Relaxed structures: CoIn6

In CoIn6, one In atom in 24 (site 2 of 3) was replaced by Mg, Ge or Pb. All runs used one cell of 28 atoms, in which the atoms and the lattice relaxed.

Mg substituting for In (site 2 of 3) in CoIn6 (P4/mmm), 1 in 24, relaxed in r2SCAN:
{"group": "I4/mmm", "cell": {"a": 8.91, "c": 16.12}, "sites": [["Co", "8f", 0.25, 0.25, 0.25], ["In", "2a", 0, 0, 0], ["In", "4c", 0, 0.5, 0], ["In", "8h", 0.248, 0.248, 0.5], ["In", "16n", 0, 0.2459, 0.3451], ["In", "16n", 0, 0.252, 0.1599], ["Mg", "2b", 0, 0, 0.5]]}

Mg substituting for In (site 2 of 3) in CoIn6 (P4/mmm), 1 in 24, relaxed in PBEsol:
{"group": "I4/mmm", "cell": {"a": 8.868, "c": 15.948}, "sites": [["Co", "8f", 0.25, 0.25, 0.25], ["In", "2a", 0, 0, 0], ["In", "4c", 0, 0.5, 0], ["In", "8h", 0.2483, 0.2483, 0.5], ["In", "16n", 0, 0.2464, 0.3448], ["In", "16n", 0, 0.2519, 0.1586], ["Mg", "2b", 0, 0, 0.5]]}

Mg substituting for In (site 2 of 3) in CoIn6 (P4/mmm), 1 in 24, relaxed in r2SCAN+SOC:
{"group": "I4/mmm", "cell": {"a": 8.904, "c": 16.114}, "sites": [["Co", "8f", 0.25, 0.25, 0.25], ["In", "2a", 0, 0, 0], ["In", "4c", 0, 0.5, 0], ["In", "8h", 0.2479, 0.2479, 0.5], ["In", "16n", 0, 0.2459, 0.3451], ["In", "16n", 0, 0.2521, 0.1599], ["Mg", "2b", 0, 0, 0.5]]}

Mg substituting for In (site 2 of 3) in CoIn6 (P4/mmm), 1 in 24, relaxed in HSE06:
{"group": "I4/mmm", "cell": {"a": 8.918, "c": 16.118}, "sites": [["Co", "8f", 0.25, 0.25, 0.25], ["In", "2a", 0, 0, 0], ["In", "4c", 0, 0.5, 0], ["In", "8h", 0.2476, 0.2476, 0.5], ["In", "16n", 0, 0.2459, 0.3449], ["In", "16n", 0, 0.252, 0.1602], ["Mg", "2b", 0, 0, 0.5]]}

Ge substituting for In (site 2 of 3) in CoIn6 (P4/mmm), 1 in 24, relaxed in r2SCAN:
{"group": "I4/mmm", "cell": {"a": 8.846, "c": 16.331}, "sites": [["Co", "8f", 0.25, 0.25, 0.25], ["Ge", "2b", 0, 0, 0.5], ["In", "2a", 0, 0, 0], ["In", "4c", 0, 0.5, 0], ["In", "8h", 0.2417, 0.2417, 0.5], ["In", "16n", 0, 0.2481, 0.342], ["In", "16n", 0, 0.2502, 0.1581]]}

Ge substituting for In (site 2 of 3) in CoIn6 (P4/mmm), 1 in 24, relaxed in PBEsol:
{"group": "I4/mmm", "cell": {"a": 8.805, "c": 16.134}, "sites": [["Co", "8f", 0.25, 0.25, 0.25], ["Ge", "2b", 0, 0, 0.5], ["In", "2a", 0, 0, 0], ["In", "4c", 0, 0.5, 0], ["In", "8h", 0.2432, 0.2432, 0.5], ["In", "16n", 0, 0.2473, 0.3428], ["In", "16n", 0, 0.2506, 0.1573]]}

Ge substituting for In (site 2 of 3) in CoIn6 (P4/mmm), 1 in 24, relaxed in r2SCAN+SOC:
{"group": "I4/mmm", "cell": {"a": 8.838, "c": 16.331}, "sites": [["Co", "8f", 0.25, 0.25, 0.25], ["Ge", "2b", 0, 0, 0.5], ["In", "2a", 0, 0, 0], ["In", "4c", 0, 0.5, 0], ["In", "8h", 0.2419, 0.2419, 0.5], ["In", "16n", 0, 0.248, 0.342], ["In", "16n", 0, 0.2503, 0.1581]]}

Ge substituting for In (site 2 of 3) in CoIn6 (P4/mmm), 1 in 24, relaxed in HSE06:
{"group": "I4/mmm", "cell": {"a": 8.843, "c": 16.345}, "sites": [["Co", "8f", 0.25, 0.25, 0.25], ["Ge", "2b", 0, 0, 0.5], ["In", "2a", 0, 0, 0], ["In", "4c", 0, 0.5, 0], ["In", "8h", 0.2421, 0.2421, 0.5], ["In", "16n", 0, 0.2469, 0.3422], ["In", "16n", 0, 0.2512, 0.159]]}

Pb substituting for In (site 2 of 3) in CoIn6 (P4/mmm), 1 in 24, relaxed in r2SCAN:
{"group": "I4/mmm", "cell": {"a": 8.898, "c": 16.495}, "sites": [["Co", "8f", 0.25, 0.25, 0.25], ["In", "2a", 0, 0, 0], ["In", "4c", 0, 0.5, 0], ["In", "8h", 0.2451, 0.2451, 0], ["In", "16n", 0, 0.2501, 0.1585], ["In", "16n", 0, 0.2504, 0.3401], ["Pb", "2b", 0, 0, 0.5]]}

Pb substituting for In (site 2 of 3) in CoIn6 (P4/mmm), 1 in 24, relaxed in PBEsol:
{"group": "I4/mmm", "cell": {"a": 8.85, "c": 16.291}, "sites": [["Co", "8f", 0.25, 0.25, 0.25], ["In", "2a", 0, 0, 0], ["In", "4c", 0, 0.5, 0], ["In", "8h", 0.2453, 0.2453, 0], ["In", "16n", 0, 0.2499, 0.158], ["In", "16n", 0, 0.2507, 0.3411], ["Pb", "2b", 0, 0, 0.5]]}

Pb substituting for In (site 2 of 3) in CoIn6 (P4/mmm), 1 in 24, relaxed in r2SCAN+SOC:
{"group": "I4/mmm", "cell": {"a": 8.896, "c": 16.472}, "sites": [["Co", "8f", 0.25, 0.25, 0.25], ["In", "2a", 0, 0, 0], ["In", "4c", 0, 0.5, 0], ["In", "8h", 0.2454, 0.2454, 0], ["In", "16n", 0, 0.2499, 0.1582], ["In", "16n", 0, 0.2507, 0.3398], ["Pb", "2b", 0, 0, 0.5]]}

Pb substituting for In (site 2 of 3) in CoIn6 (P4/mmm), 1 in 24, relaxed in HSE06:
{"group": "I4/mmm", "cell": {"a": 8.905, "c": 16.466}, "sites": [["Co", "8f", 0.25, 0.25, 0.25], ["In", "2a", 0, 0, 0], ["In", "4c", 0, 0.5, 0], ["In", "8h", 0.2458, 0.2458, 0], ["In", "16n", 0, 0.2502, 0.3402], ["In", "16n", 0, 0.2504, 0.1589], ["Pb", "2b", 0, 0, 0.5]]}
